MgCd3Se2Te2 (P3m1)

The starting structure is that of CdTe (P6_3mc), with 1/2 of the Te replaced by Se and 1/4 of the Cd replaced by Mg in one ordered arrangement.

Method
Structure relaxed by PBEsol in the program GPAW. Also run on that structure: the hybrid HSE06 (VASP). Relaxed separately: the machine-learned potential PET-OMat-S.

Computing times, on virtual CPUs of a shared server
Method | k-points | One run
PBEsol (GPAW) | 7×7×1 | 3.1 min on 6 CPUs
GLLB-SC (GPAW) | 7×7×1 | 4 min on 2 CPUs
HSE06 (VASP) | 4×4×1 | not given
PET-OMat-S | n/a | under 1 s on 1 CPU
One run is the wall time to compute the 16-atom cell from scratch, at fixed geometry with those k-points, plus any analysis of its bands, orbitals and charges, which differs between methods.

Spin-orbit coupling is left out of the properties listed below, though the crystal holds Te.

Structure
Trigonal, P3m1 (No. 156), with a = 4.424 Å, c = 28.877 Å
Mg 1b (1/3, 2/3, 0.7394), 1c (2/3, 1/3, 0.8712)
Se 1c (2/3, 1/3, 0.2285), 1b (1/3, 2/3, 0.3468), 1c (2/3, 1/3, 0.4650), 1c (2/3, 1/3, 0.7168)
Cd 1b (1/3, 2/3, 0.0045), 1c (2/3, 1/3, 0.1373), 1b (1/3, 2/3, 0.2552), 1c (2/3, 1/3, 0.3734), 1b (1/3, 2/3, 0.4919), 1c (2/3, 1/3, 0.6257)
Te 1b (1/3, 2/3, 0.1011), 1b (1/3, 2/3, 0.5892), 1b (1/3, 2/3, 0.8361), 1c (2/3, 1/3, 0.9678)

Properties
Method | Band gap (eV) | Formation energy (eV/atom) | Volume per atom (Å³) | Bulk modulus (GPa)
PBEsol | 0.35 | −0.584 | 30.59 | n/a
HSE06 | 1.25 | n/a | n/a | n/a
PET-OMat-S | n/a | −0.650 | 32.47 | 39

In PBEsol the gap is direct; the valence edge is mainly Te p. Local-orbital PBEsol in the program CP2K has no result, as its relaxation didn't settle in 14 steps.

Stability
At 0 K, PET-OMat-S finds no imaginary vibration in a supercell of 64 atoms.